Cubic Fe4Ir8In3Ga from first principles

Fe4Ir8In3Ga was built from FeCo2Ga (Fm-3m) by replacing 75% of the Ga by In in an ordered pattern, then replacing Co by Ir.

How was it computed?
Quantum ESPRESSO relaxed the cell in PBEsol, with GBRV 1.5 ultrasoft PBEsol pseudopotentials, cutoffs of 50 Ry for the orbitals and 400 Ry for the density, and Gaussian smearing of 0.1 eV. A copy was also relaxed with the machine-learned potential MACE-MPA-0 and r2SCAN (VASP).

Computing times, on virtual CPUs of a shared AMD EPYC server
Method | k-points | One run
PBEsol (Quantum ESPRESSO) | 5×5×5 | 5.4 min on 8 CPUs
r2SCAN (VASP) | 5×5×5 | not given
r2SCAN-L (VASP) | 5×5×5 | not given
MACE-MPA-0 | n/a | under 1 s on 1 CPU
PBEsol+DMFT (w2dynamics) | 6×6×6 | not given
One run is the wall time to compute the 16-atom cell from scratch, at fixed geometry with those k-points, plus any analysis of its bands, orbitals and charges, which differs between methods. DMFT's k-points and times are for primitive cells, which can have fewer atoms, and one run covers its bands and all the iterations of its loop.

The density of states is a broadened average over interpolated bands, and can be 20% or more from the value at the Fermi level itself. The spins were started parallel, and another order may lie lower.

Where are the atoms?
The crystal is cubic (Pm-3m). Its primitive cell in fractional coordinates:
a, b, c = 6.145, 6.145, 6.145 Å; α, β, γ = 90°, 90°, 90°
Fe 0 0 0
Fe 0 0.5 0.5
Fe 0.5 0 0.5
Fe 0.5 0.5 0
Ir 0.2423 0.2423 0.2577
Ir 0.2423 0.7577 0.7423
Ir 0.7577 0.2423 0.7423
Ir 0.7577 0.7577 0.2577
Ir 0.7577 0.7577 0.7423
Ir 0.7577 0.2423 0.2577
Ir 0.2423 0.7577 0.2577
Ir 0.2423 0.2423 0.7423
In 0.5 0.5 0.5
In 0.5 0 0
In 0 0.5 0
Ga 0 0 0.5

What is known of its stability?
At 0 K, MACE-MPA-0 finds almost no stiffness against one strain.

What does the calculation predict?
Formation energy (eV/atom): PBEsol gives −0.005, MACE-MPA-0 gives −0.009, r2SCAN gives −0.170
Spin moment per atom (μB): PBEsol gives 1.07, r2SCAN gives 1.12
Volume per atom (Å³): PBEsol gives 14.50, MACE-MPA-0 gives 15.22, r2SCAN gives 14.88
Density of states within 0.4 eV of E_F (states/eV per atom): PBEsol gives 0.88, r2SCAN gives 0.59

It has no band gap in PBEsol, and the states at the Fermi level are mainly Fe d and Ir d. Dynamical mean-field theory (PBEsol+DMFT in w2dynamics; U = 6.6 eV and J = 0.82 eV on Fe d) describes the paramagnet at 600 K. Such results depend on U and J. The paramagnet is a bad metal, in which d electrons of Fe scatter too strongly to form quasiparticles, so it has no mass enhancement. It has unscreened d moments of up to 3.0 μB.